Relaxed structures: Rb2NaInI4

In Rb2NaInI4, one In atom in 4 was replaced by Zn or Tl. All runs used one cell of 32 atoms, in which the atoms and the lattice relaxed.

Zn substituting for In in Rb2NaInI4 (P2/m), 1 in 4, spin-polarized, relaxed in HSE06:
{"group": "C2/m", "cell": {"a": 17.343, "b": 19.916, "c": 10.039, "beta": 125.26}, "sites": [["I", "4i", 0.2362, 0, 0.7149], ["I", "4i", 0.2458, 0.5, 0.7215], ["I", "8j", 0.0114, 0.1171, 0.2849], ["I", "8j", 0.0144, 0.3736, 0.2691], ["I", "8j", 0.2469, 0.2516, 0.7228], ["In", "2d", 0, 0.5, 0.5], ["In", "4h", 0, 0.2487, 0.5], ["Na", "8j", 0.2488, 0.1234, 0.5033], ["Rb", "2a", 0, 0, 0], ["Rb", "2b", 0, 0.5, 0], ["Rb", "4g", 0, 0.2429, 0], ["Rb", "8j", 0.2491, 0.3755, 0.0015], ["Zn", "2c", 0, 0, 0.5]]}

Zn substituting for In in Rb2NaInI4 (P2/m), 1 in 4, spin-polarized, relaxed in PBEsol:
{"group": "C2/m", "cell": {"a": 16.949, "b": 19.46, "c": 9.831, "beta": 125.19}, "sites": [["I", "4i", 0.2328, 0, 0.7123], ["I", "4i", 0.2448, 0.5, 0.7197], ["I", "8j", 0.0104, 0.1161, 0.2874], ["I", "8j", 0.0148, 0.3734, 0.2713], ["I", "8j", 0.2456, 0.2515, 0.7207], ["In", "2d", 0, 0.5, 0.5], ["In", "4h", 0, 0.2486, 0.5], ["Na", "8j", 0.248, 0.1236, 0.5025], ["Rb", "2a", 0, 0, 0], ["Rb", "2b", 0, 0.5, 0], ["Rb", "4g", 0, 0.2419, 0], ["Rb", "8j", 0.2484, 0.3753, 0.0003], ["Zn", "2c", 0, 0, 0.5]]}

Zn substituting for In in Rb2NaInI4 (P2/m), 1 in 4, spin-polarized, relaxed in r2SCAN:
{"group": "C2/m", "cell": {"a": 17.242, "b": 19.768, "c": 9.995, "beta": 125.26}, "sites": [["I", "4i", 0.2358, 0, 0.7147], ["I", "4i", 0.2457, 0.5, 0.7209], ["I", "8j", 0.011, 0.1167, 0.2855], ["I", "8j", 0.0148, 0.3734, 0.2694], ["I", "8j", 0.2467, 0.2515, 0.7219], ["In", "2d", 0, 0.5, 0.5], ["In", "4h", 0, 0.2487, 0.5], ["Na", "8j", 0.2486, 0.1236, 0.5033], ["Rb", "2a", 0, 0, 0], ["Rb", "2b", 0, 0.5, 0], ["Rb", "4g", 0, 0.2422, 0], ["Rb", "8j", 0.2486, 0.3753, 0.0006], ["Zn", "2c", 0, 0, 0.5]]}

Tl substituting for In in Rb2NaInI4 (P2/m), 1 in 4, relaxed in HSE06:
{"group": "C2/m", "cell": {"a": 17.444, "b": 20.103, "c": 10.122, "beta": 125.24}, "sites": [["I", "4i", 0.246, 0.5, 0.7691], ["I", "4i", 0.2468, 0, 0.7694], ["I", "8j", 0.0136, 0.1255, 0.7563], ["I", "8j", 0.0138, 0.3751, 0.7553], ["I", "8j", 0.2459, 0.2498, 0.7689], ["In", "2d", 0, 0.5, 0.5], ["In", "4h", 0, 0.25, 0.5], ["Na", "8j", 0.25, 0.1251, 0], ["Rb", "2a", 0, 0, 0], ["Rb", "2b", 0, 0.5, 0], ["Rb", "4g", 0, 0.2504, 0], ["Rb", "8j", 0.2498, 0.3749, 0.5002], ["Tl", "2c", 0, 0, 0.5]]}

Tl substituting for In in Rb2NaInI4 (P2/m), 1 in 4, relaxed in PBEsol:
{"group": "C2/m", "cell": {"a": 17.071, "b": 19.641, "c": 9.912, "beta": 125.23}, "sites": [["I", "4i", 0.2448, 0.5, 0.7687], ["I", "4i", 0.2457, 0, 0.7693], ["I", "8j", 0.0133, 0.1256, 0.7538], ["I", "8j", 0.0135, 0.3751, 0.7527], ["I", "8j", 0.2448, 0.2498, 0.7685], ["In", "2d", 0, 0.5, 0.5], ["In", "4h", 0, 0.2501, 0.5], ["Na", "8j", 0.2499, 0.125, 0.9998], ["Rb", "2a", 0, 0, 0], ["Rb", "2b", 0, 0.5, 0], ["Rb", "4g", 0, 0.2505, 0], ["Rb", "8j", 0.2498, 0.3749, 0.5002], ["Tl", "2c", 0, 0, 0.5]]}

Tl substituting for In in Rb2NaInI4 (P2/m), 1 in 4, relaxed in r2SCAN:
{"group": "C2/m", "cell": {"a": 17.345, "b": 19.95, "c": 10.077, "beta": 125.24}, "sites": [["I", "4i", 0.2459, 0.5, 0.7697], ["I", "4i", 0.2466, 0, 0.7698], ["I", "8j", 0.0135, 0.1255, 0.7559], ["I", "8j", 0.0139, 0.3751, 0.7551], ["I", "8j", 0.2458, 0.2498, 0.7695], ["In", "2d", 0, 0.5, 0.5], ["In", "4h", 0, 0.2501, 0.5], ["Na", "8j", 0.2499, 0.125, 0.9999], ["Rb", "2a", 0, 0, 0], ["Rb", "2b", 0, 0.5, 0], ["Rb", "4g", 0, 0.2504, 0], ["Rb", "8j", 0.2498, 0.3749, 0.5002], ["Tl", "2c", 0, 0, 0.5]]}
